Relaxed structures: VHf2NbC4

The amount of N in VHf2NbC4 was varied, by putting it in place of one C atom (next to 4 Hf and 2 V) in cells of 32, 16 and 8 atoms. In each cell the atoms and the lattice relaxed.

VHf2NbC4 (Pmmm), relaxed in PBEsol (Quantum ESPRESSO):
{"group": "Pmmm", "cell": {"a": 3.161, "b": 4.45, "c": 6.31}, "sites": [["C", "1e", 0, 0.5, 0], ["C", "1g", 0, 0.5, 0.5], ["C", "2s", 0.5, 0, 0.2581], ["Hf", "2t", 0.5, 0.5, 0.2539], ["Nb", "1a", 0, 0, 0], ["V", "1c", 0, 0, 0.5]]}

N substituting for C (next to 4 Hf and 2 V) in VHf2NbC4 (Pmmm), 6.25% N, relaxed in r2SCAN (VASP):
{"group": "Fmmm", "cell": {"a": 8.997, "b": 12.664, "c": 12.682}, "sites": [["C", "4b", 0, 0, 0.5], ["C", "8c", 0, 0.25, 0.25], ["C", "8h", 0, 0.2484, 0], ["C", "8i", 0, 0, 0.2486], ["C", "32p", 0.2493, 0.121, 0.3754], ["Hf", "16m", 0, 0.1213, 0.1233], ["Hf", "16m", 0, 0.1243, 0.3735], ["N", "4a", 0, 0, 0], ["Nb", "8e", 0.25, 0.25, 0], ["Nb", "8f", 0.25, 0.25, 0.25], ["V", "8d", 0.25, 0, 0.25], ["V", "8g", 0.2285, 0, 0.5]]}

N substituting for C (next to 4 Hf and 2 V) in VHf2NbC4 (Pmmm), 6.25% N, relaxed in PBEsol (Quantum ESPRESSO):
{"group": "Fmmm", "cell": {"a": 8.939, "b": 12.585, "c": 12.6}, "sites": [["C", "4b", 0, 0, 0.5], ["C", "8c", 0, 0.25, 0.25], ["C", "8h", 0, 0.2486, 0], ["C", "8i", 0, 0, 0.2488], ["C", "32p", 0.2494, 0.1206, 0.3754], ["Hf", "16m", 0, 0.1216, 0.1235], ["Hf", "16m", 0, 0.1244, 0.3737], ["N", "4a", 0, 0, 0], ["Nb", "8e", 0.25, 0.25, 0], ["Nb", "8f", 0.25, 0.25, 0.25], ["V", "8d", 0.25, 0, 0.25], ["V", "8g", 0.2303, 0, 0.5]]}

N substituting for C (next to 4 Hf and 2 V) in VHf2NbC4 (Pmmm), 12.5% N, relaxed in r2SCAN (VASP):
{"group": "Fmmm", "cell": {"a": 6.323, "b": 9.026, "c": 12.63}, "sites": [["C", "4a", 0, 0, 0], ["C", "8i", 0, 0, 0.25], ["C", "16j", 0.25, 0.25, 0.1207], ["Hf", "16n", 0.2458, 0, 0.3773], ["N", "4b", 0, 0, 0.5], ["Nb", "8c", 0, 0.25, 0.25], ["V", "8h", 0, 0.2293, 0]]}

N substituting for C (next to 4 Hf and 2 V) in VHf2NbC4 (Pmmm), 12.5% N, relaxed in PBEsol (Quantum ESPRESSO):
{"group": "Fmmm", "cell": {"a": 6.286, "b": 8.962, "c": 12.553}, "sites": [["C", "4a", 0, 0, 0], ["C", "8i", 0, 0, 0.2499], ["C", "16j", 0.25, 0.25, 0.1202], ["Hf", "16n", 0.2461, 0, 0.3771], ["N", "4b", 0, 0, 0.5], ["Nb", "8c", 0, 0.25, 0.25], ["V", "8h", 0, 0.2313, 0]]}

N substituting for C (next to 4 Hf and 2 V) in VHf2NbC4 (Pmmm), 25% N, relaxed in r2SCAN (VASP):
8
Lattice="-3.1486 0 0 0 -4.508 0 0 0 6.2874" pbc="T T T"
C 0 -2.254 0
Nb 0 0 0
Hf -1.574 -2.254 1.601
C -1.574 0 1.633
N 0 -2.254 3.144
V 0 0 3.144
Hf -1.574 -2.254 4.686
C -1.574 0 4.654

N substituting for C (next to 4 Hf and 2 V) in VHf2NbC4 (Pmmm), 25% N, relaxed in PBEsol (Quantum ESPRESSO):
8
Lattice="-3.1326 0 0 0 -4.4738 0 0 0 6.2527" pbc="T T T"
C 0 -2.237 0
Nb 0 0 0
Hf -1.566 -2.237 1.592
C -1.566 0 1.627
N 0 -2.237 3.126
V 0 0 3.126
C -1.566 0 4.625
Hf -1.566 -2.237 4.661
